Pb2AsTaS6 (C2/m)

This crystal was built from Pb2BiTaS6 (C2/m; itself made from Ba2BiSbO6 by substitution) by replacing Bi by As.

VASP relaxed the cell in PBE, with PBE PAW potentials (S, As, Ta_pv, Pb_d), a 450 eV cutoff, Gaussian smearing of 0.02 eV. That geometry also served for the hybrid PBE0 (VASP). A copy was also relaxed with the machine-learned potential SevenNet-l3i5.

Computing times, on virtual CPUs of a shared server
Method | k-points | One run
PBE (VASP) | 4×4×4 | 2.7 min on 1 CPU
PBE0 (VASP) | 2×2×2 | 7.9 min on 2 CPUs
SevenNet-l3i5 | n/a | under 1 s on 1 CPU
One run is the wall time to compute the 10-atom cell from scratch, at fixed geometry with those k-points, plus any analysis of its bands, orbitals and charges, which differs between methods.

A machine-learned potential finds that this structure, once disturbed, distorts and gains at least 61 meV per atom. The PBE0 k-mesh misses a band edge, which was reached by a step of 0.13 eV along the PBE bands. Spin-orbit coupling is left out of the properties listed below, though the crystal holds Pb. The formation energy's elemental references include the S8 molecule.

data_Pb2AsTaS6
_symmetry_space_group_name_H-M 'C2/m'
_symmetry_Int_Tables_number 12
_cell_length_a 11.849
_cell_length_b 6.879
_cell_length_c 7.003
_cell_angle_alpha 90
_cell_angle_beta 126
_cell_angle_gamma 90
loop_
_atom_site_label
_atom_site_fract_x
_atom_site_fract_y
_atom_site_fract_z
S1 0.0608 0.251 0.3194
S2 0.2593 0 0.154
Ta1 0 0.5 0.5
Pb1 0.255 0 0.7175
As1 0 0 0

At 0 K, SevenNet-l3i5 finds it unstable, with imaginary vibration at the zone centre (down to 124i cm⁻¹).

Method | Band gap (eV) | Formation energy (eV/atom) | Volume per atom (Å³) | Bulk modulus (GPa)
PBE | 0.42 | −0.437 | 23.09 | n/a
PBE0 | 1.56 | n/a | n/a | n/a
SevenNet-l3i5 | n/a | −0.478 | 23.51 | 61

In PBE the gap is indirect; the valence edge is mainly S p; the conduction edge is mainly Ta d and As p.